Relaxed structures: KNiO6I

A uniaxial stress strained KNiO6I along [0001]. Positive strain is tensile. The atoms and the rest of the lattice relaxed, so that the only stress is the imposed one.

KNiO6I (P312), relaxed in LDA (GPAW):
{"group": "P312", "cell": {"a": 4.958, "c": 5.862}, "sites": [["I", "1f", "2/3", "1/3", 0.5], ["K", "1a", 0, 0, 0], ["Ni", "1d", "1/3", "2/3", 0.5], ["O", "6l", 0.013, 0.3804, 0.681]]}

KNiO6I (P312), relaxed in vdW-DF-C09 (SIESTA):
{"group": "P312", "cell": {"a": 5.042, "c": 5.97}, "sites": [["I", "1f", "2/3", "1/3", 0.5], ["K", "1a", 0, 0, 0], ["Ni", "1d", "1/3", "2/3", 0.5], ["O", "6l", 0.0161, 0.3815, 0.6826]]}

KNiO6I (P312), -1.2% uniaxial strain along [0001], relaxed in HSE06 (VASP):
{"group": "P312", "cell": {"a": 4.938, "c": 6.046}, "sites": [["I", "1f", "2/3", "1/3", 0.5], ["K", "1a", 0, 0, 0], ["Ni", "1d", "1/3", "2/3", 0.5], ["O", "6l", 0.0011, 0.3779, 0.6723]]}

KNiO6I (P312), -1.2% uniaxial strain along [0001], relaxed in PBEsol (VASP):
{"group": "P312", "cell": {"a": 4.976, "c": 5.979}, "sites": [["I", "1f", "2/3", "1/3", 0.5], ["K", "1a", 0, 0, 0], ["Ni", "1d", "1/3", "2/3", 0.5], ["O", "6l", 0.0043, 0.3786, 0.6773]]}

KNiO6I (P312), -1.2% uniaxial strain along [0001], relaxed in r2SCAN (VASP):
{"group": "P312", "cell": {"a": 4.962, "c": 5.988}, "sites": [["I", "1f", "2/3", "1/3", 0.5], ["K", "1a", 0, 0, 0], ["Ni", "1d", "1/3", "2/3", 0.5], ["O", "6l", 0.0015, 0.377, 0.6758]]}

KNiO6I (P312), -1.2% uniaxial strain along [0001], relaxed in LDA (GPAW):
{"group": "P312", "cell": {"a": 4.965, "c": 5.791}, "sites": [["I", "1f", "2/3", "1/3", 0.5], ["K", "1a", 0, 0, 0], ["Ni", "1d", "1/3", "2/3", 0.5], ["O", "6l", 0.013, 0.381, 0.683]]}

KNiO6I (P312), -1.2% uniaxial strain along [0001], relaxed in vdW-DF-C09 (SIESTA):
{"group": "P312", "cell": {"a": 5.049, "c": 5.897}, "sites": [["I", "1f", "2/3", "1/3", 0.5], ["K", "1a", 0, 0, 0], ["Ni", "1d", "1/3", "2/3", 0.5], ["O", "6l", 0.016, 0.3824, 0.6847]]}

KNiO6I (P312), +1.2% uniaxial strain along [0001], relaxed in HSE06 (VASP):
{"group": "P312", "cell": {"a": 4.929, "c": 6.193}, "sites": [["I", "1f", "2/3", "1/3", 0.5], ["K", "1a", 0, 0, 0], ["Ni", "1d", "1/3", "2/3", 0.5], ["O", "6l", 0.0012, 0.3771, 0.6685]]}

KNiO6I (P312), +1.2% uniaxial strain along [0001], relaxed in PBEsol (VASP):
{"group": "P312", "cell": {"a": 4.965, "c": 6.124}, "sites": [["I", "1f", "2/3", "1/3", 0.5], ["K", "1a", 0, 0, 0], ["Ni", "1d", "1/3", "2/3", 0.5], ["O", "6l", 0.0044, 0.3777, 0.6735]]}

KNiO6I (P312), +1.2% uniaxial strain along [0001], relaxed in r2SCAN (VASP):
{"group": "P312", "cell": {"a": 4.951, "c": 6.133}, "sites": [["I", "1f", "2/3", "1/3", 0.5], ["K", "1a", 0, 0, 0], ["Ni", "1d", "1/3", "2/3", 0.5], ["O", "6l", 0.0016, 0.376, 0.672]]}

KNiO6I (P312), +1.2% uniaxial strain along [0001], relaxed in LDA (GPAW):
{"group": "P312", "cell": {"a": 4.952, "c": 5.932}, "sites": [["I", "1f", "2/3", "1/3", 0.5], ["K", "1a", 0, 0, 0], ["Ni", "1d", "1/3", "2/3", 0.5], ["O", "6l", 0.013, 0.3798, 0.6791]]}

KNiO6I (P312), +1.2% uniaxial strain along [0001], relaxed in vdW-DF-C09 (SIESTA):
{"group": "P312", "cell": {"a": 5.035, "c": 6.041}, "sites": [["I", "1f", "2/3", "1/3", 0.5], ["K", "1a", 0, 0, 0], ["Ni", "1d", "1/3", "2/3", 0.5], ["O", "6l", 0.0161, 0.3809, 0.6806]]}

KNiO6I (P312), +2.4% uniaxial strain along [0001], relaxed in HSE06 (VASP) (doubtful: two programs disagree under PBEsol):
{"group": "P312", "cell": {"a": 4.926, "c": 6.266}, "sites": [["I", "1f", "2/3", "1/3", 0.5], ["K", "1a", 0, 0, 0], ["Ni", "1d", "1/3", "2/3", 0.5], ["O", "6l", 0.0012, 0.3768, 0.6667]]}

KNiO6I (P312), +2.4% uniaxial strain along [0001], relaxed in PBEsol (VASP) (doubtful: two programs disagree under PBEsol):
{"group": "P312", "cell": {"a": 4.961, "c": 6.197}, "sites": [["I", "1f", "2/3", "1/3", 0.5], ["K", "1a", 0, 0, 0], ["Ni", "1d", "1/3", "2/3", 0.5], ["O", "6l", 0.0044, 0.3773, 0.6717]]}

KNiO6I (P312), +2.4% uniaxial strain along [0001], relaxed in r2SCAN (VASP) (doubtful: two programs disagree under PBEsol):
{"group": "P312", "cell": {"a": 4.947, "c": 6.206}, "sites": [["I", "1f", "2/3", "1/3", 0.5], ["K", "1a", 0, 0, 0], ["Ni", "1d", "1/3", "2/3", 0.5], ["O", "6l", 0.0016, 0.3756, 0.6701]]}

KNiO6I (P312), +2.4% uniaxial strain along [0001], relaxed in LDA (GPAW):
{"group": "P312", "cell": {"a": 4.946, "c": 6.002}, "sites": [["I", "1f", "2/3", "1/3", 0.5], ["K", "1a", 0, 0, 0], ["Ni", "1d", "1/3", "2/3", 0.5], ["O", "6l", 0.0131, 0.3793, 0.6772]]}

KNiO6I (P312), +2.4% uniaxial strain along [0001], relaxed in vdW-DF-C09 (SIESTA):
{"group": "P312", "cell": {"a": 5.029, "c": 6.112}, "sites": [["I", "1f", "2/3", "1/3", 0.5], ["K", "1a", 0, 0, 0], ["Ni", "1d", "1/3", "2/3", 0.5], ["O", "6l", 0.0162, 0.3803, 0.6787]]}

KNiO6I (P312), +2.4% uniaxial strain along [0001], other dimensions held, relaxed in HSE06 (VASP):
{"group": "P312", "cell": {"a": 4.934, "c": 6.266}, "sites": [["I", "1f", "2/3", "1/3", 0.5], ["K", "1a", 0, 0, 0], ["Ni", "1d", "1/3", "2/3", 0.5], ["O", "6l", 0.0011, 0.3771, 0.6667]]}

KNiO6I (P312), +2.4% uniaxial strain along [0001], other dimensions held, relaxed in PBEsol (VASP):
{"group": "P312", "cell": {"a": 4.97, "c": 6.197}, "sites": [["I", "1f", "2/3", "1/3", 0.5], ["K", "1a", 0, 0, 0], ["Ni", "1d", "1/3", "2/3", 0.5], ["O", "6l", 0.0043, 0.3777, 0.6716]]}

KNiO6I (P312), +2.4% uniaxial strain along [0001], other dimensions held, relaxed in r2SCAN (VASP):
{"group": "P312", "cell": {"a": 4.956, "c": 6.206}, "sites": [["I", "1f", "2/3", "1/3", 0.5], ["K", "1a", 0, 0, 0], ["Ni", "1d", "1/3", "2/3", 0.5], ["O", "6l", 0.0015, 0.376, 0.6701]]}

KNiO6I (P312), +2.4% uniaxial strain along [0001], other dimensions held, relaxed in LDA (GPAW):
{"group": "P312", "cell": {"a": 4.958, "c": 6.002}, "sites": [["I", "1f", "2/3", "1/3", 0.5], ["K", "1a", 0, 0, 0], ["Ni", "1d", "1/3", "2/3", 0.5], ["O", "6l", 0.0129, 0.3798, 0.6771]]}

KNiO6I (P312), +2.4% uniaxial strain along [0001], other dimensions held, relaxed in vdW-DF-C09 (SIESTA):
{"group": "P312", "cell": {"a": 5.042, "c": 6.112}, "sites": [["I", "1f", "2/3", "1/3", 0.5], ["K", "1a", 0, 0, 0], ["Ni", "1d", "1/3", "2/3", 0.5], ["O", "6l", 0.0161, 0.3808, 0.6786]]}
